Tetragonal Cs2TlAlCl6 from first principles

This crystal was derived from Cs2TlInCl6 (P4/mmm; itself made from CsPbI3 by substitution) by replacing In by Al.

How was it computed?
r2SCAN: meta-GGA DFT (VASP), gave the structure
PBEsol: plane-wave DFT (VASP), relaxed for itself
PET-OMAD-S: machine-learned potential, relaxed for itself

Computing times, on virtual CPUs of a shared Intel Xeon server
Method | k-points | One run
r2SCAN (VASP) | 6×6×3 | 3.3 min on 2 CPUs
PBEsol (VASP) | 6×6×3 | 2.4 min on 1 CPU
LAK (VASP) | 6×6×3 | 6.8 min on 2 CPUs
PET-OMAD-S | n/a | under 1 s on 1 CPU
One run is the wall time to compute the 10-atom cell from scratch, at fixed geometry with those k-points, plus any analysis of its bands, orbitals and charges, which differs between methods.

A machine-learned potential finds that this structure, once disturbed, distorts and gains at least 218 meV per atom. The density of states is a broadened average over interpolated bands, and can be 20% or more from the value at the Fermi level itself.

Where are the atoms?
The crystal is tetragonal (P4/mmm). Its primitive cell in POSCAR format:
Cs2TlAlCl6
1.0
5.5574 0 0
0 5.5574 0
0 0 10.5315
Cl Al Cs Tl
6 1 2 1
Direct
0 0.5 0
0.5 0 0
0 0 0.2014
0 0.5 0.5
0.5 0 0.5
0 0 0.7986
0 0 0
0.5 0.5 0.27
0.5 0.5 0.73
0 0 0.5

What does the calculation predict?
Formation energy (eV/atom): r2SCAN gives −1.682, PBEsol gives −1.492, PET-OMAD-S gives −1.492
Volume per atom (Å³): r2SCAN gives 32.53, PBEsol gives 30.94, PET-OMAD-S gives 30.60
Bulk modulus (GPa): PET-OMAD-S gives 20
Density of states at E_F (states/eV per atom): r2SCAN gives 0.08, PBEsol gives 0.11

It has no band gap in r2SCAN, and the states at the Fermi level are mainly Cl p and Al s.

What is known of its stability?
At 0 K, PET-OMAD-S finds it unstable, with imaginary vibration at the zone centre (down to 266i cm⁻¹).